Crystal record: NaAgN2O4 (Cm)

The starting structure is that of NaNO2 (Imm2), with half of the Na replaced by Ag in one ordered arrangement.

Method
We optimised the atoms and lattice with plane-wave PBE in VASP, keeping the symmetry. For comparison we relaxed it with the machine-learned potential SevenNet-l3i5.

Computing times, on virtual CPUs of a shared server
Method | k-points | One run
PBE (VASP) | 7×7×3 | not given
rSCAN (Quantum ESPRESSO) | 7×7×3 | 16 min on 2 CPUs
HSE06@PBE (GPAW) | 4×4×2 | not given
SevenNet-l3i5 | n/a | under 1 s on 1 CPU
One run is the wall time to compute the 8-atom cell from scratch, at fixed geometry with those k-points, plus any analysis of its bands, orbitals and charges, which differs between methods.

Structure
Monoclinic, Cm (No. 8), with a = 8.236 Å, b = 3.700 Å, c = 8.040 Å, β = 97.7°
N 2a (0.902, 0, 0.944), 2a (0.473, 0, 0.421)
O 2a (0.052, 0, 0.928), 2a (0.463, 0, 0.577), 2a (0.618, 0, 0.384), 2a (0.867, 0, 0.093)
Na 2a (0.207, 0, 0.211)
Ag 2a (0.707, 0, 0.732)

Na has 1 N at 2.58 and 5 O at 2.46 to 2.53 Å.

Properties
Property | PBE | SevenNet-l3i5
Formation energy (eV/atom) | −0.529 | −0.537
Mean static permittivity | 6.2 | n/a
Bulk modulus (GPa) | 14 | 18
Mean electronic permittivity | 2.87 | n/a
Shear modulus (GPa) | 7 | 7

Stability
At 0 K, PBE finds no imaginary vibration at the zone centre.